Crystal record: ScHf2Si2 (P4/mbm)

The starting structure is a calculated one from the Alexandria database (agm003018699).

Method
Structure relaxed by r2SCAN in our DFT code. Also run on that structure: the hybrid HSE06 (our DFT code) and the hybrid HSE03+SOC (our DFT code). Relaxed separately: PBEsol (our DFT code).

Computing times, on virtual CPUs of a shared AMD EPYC server
Method | k-points | One run
r2SCAN (our DFT code) | 4×4×8 | 55 s on 1 CPU
r2SCAN (VASP) | 4×4×8 | not given
PBEsol (our DFT code) | 4×4×8 | 29 s on 1 CPU
r2SCAN+SOC (our DFT code) | 4×4×8 | 54 s on 2 CPUs
TM (VASP) | 4×4×8 | not given
HSE06 (our DFT code) | 4×4×8 | 57 s on 4 CPUs
HSE03+SOC (our DFT code) | 4×4×8 | 5.8 min on 16 CPUs
One run is the wall time to compute the 10-atom cell from scratch, at fixed geometry with those k-points, plus any analysis of its bands, orbitals and charges, which differs between methods.

HSE06 tends to make a metal's bands too wide and its moments too large, so a GGA is often nearer to measurement. HSE03+SOC tends to make a metal's bands too wide and its moments too large, so a GGA is often nearer to measurement. HSE03 is the screened hybrid HSE with about the range that was first printed for it, which is shorter than HSE06's. The density of states is a broadened average over interpolated bands, and can be 20% or more from the value at the Fermi level itself.

Properties
Property | Method and value
Formation energy (eV/atom) | r2SCAN gives −0.786, PBEsol gives −0.812
Volume per atom (Å³) | r2SCAN gives 18.22, PBEsol gives 17.79
Bulk modulus (GPa) | PBEsol gives 133
Density of states at E_F (states/eV per atom) | r2SCAN gives 0.89, HSE06 gives 0.66, PBEsol gives 0.98, HSE03+SOC gives 0.66
Shear modulus (GPa) | PBEsol gives 87
Debye temperature from elasticity (K) | PBEsol gives 402
Highest phonon at Γ (cm⁻¹) | PBEsol gives 406

It has no band gap in r2SCAN, and the states at the Fermi level are mainly Hf d and Sc d. It has none in HSE06 or HSE03+SOC either.

Stability
At 0 K, PBEsol finds no imaginary vibration at the zone centre.

Structure
The crystal is tetragonal (P4/mbm). Its primitive cell in extended XYZ format, in Å:
10
Lattice="7.0199 0 0 0 7.0199 0 0 0 3.6972" pbc="T T T"
Si 2.639 6.149 0
Si 4.381 0.871 0
Si 0.871 2.639 0
Si 6.149 4.381 0
Sc 0 0 0
Sc 3.51 3.51 0
Hf 1.197 4.707 1.849
Hf 5.823 2.313 1.849
Hf 2.313 1.197 1.849
Hf 4.707 5.823 1.849